Relaxed structures: Ge3Si

One point defect at a time was put into Ge3Si: Si vacancy; Ge vacancy (next to 2 Ge and 2 Si); Ge vacancy (next to 4 Ge). The perfect cell has 32 atoms. Its lattice was held, and the atoms relaxed.

A neutral Si vacancy in Ge3Si (P-4m2), 32-atom cell, spin-polarized, relaxed in PBEsol (GPAW):
{"group": "I-42m", "cell": {"a": 11.24, "c": 11.222}, "sites": [["Ge", "8i", 0.1118, 0.1118, 0.9054], ["Ge", "8i", 0.124, 0.124, 0.3729], ["Ge", "16j", 0.0032, 0.2439, 0.7595], ["Ge", "16j", 0.1247, 0.3716, 0.6244], ["Si", "2b", 0, 0, 0.5], ["Si", "4c", 0, 0.5, 0], ["Si", "8i", 0.2494, 0.2494, 0.4984]]}

A neutral Ge vacancy (next to 2 Ge and 2 Si) in Ge3Si (P-4m2), 32-atom cell, relaxed in PBEsol (GPAW):
{"group": "Fmm2", "cell": {"a": 15.895, "b": 15.895, "c": 11.222}, "sites": [["Ge", "4a", 0, 0, 0.2528], ["Ge", "8b", 0.25, 0.25, 0.2527], ["Ge", "8c", 0, 0.2496, 0.253], ["Ge", "8d", 0.1042, 0, 0.6563], ["Ge", "8d", 0.1251, 0, 0.1206], ["Ge", "8d", 0.2478, 0, 0.7494], ["Ge", "16e", 0.1218, 0.1231, 0.9879], ["Ge", "16e", 0.1232, 0.1195, 0.5059], ["Ge", "16e", 0.1237, 0.2488, 0.1217], ["Si", "8c", 0, 0.1147, 0.8522], ["Si", "8c", 0, 0.1241, 0.3791], ["Si", "16e", 0.2476, 0.1229, 0.3765]]}

A neutral Ge vacancy (next to 4 Ge) in Ge3Si (P-4m2), 32-atom cell, relaxed in PBEsol (GPAW):
{"group": "I-42m", "cell": {"a": 11.24, "c": 11.222}, "sites": [["Ge", "2a", 0, 0, 0], ["Ge", "4c", 0, 0.5, 0], ["Ge", "8i", 0.0976, 0.0976, 0.371], ["Ge", "8i", 0.133, 0.133, 0.8782], ["Ge", "8i", 0.2331, 0.2331, 0.4977], ["Ge", "16j", 0.1233, 0.3705, 0.6285], ["Si", "16j", 0.0006, 0.247, 0.2461]]}
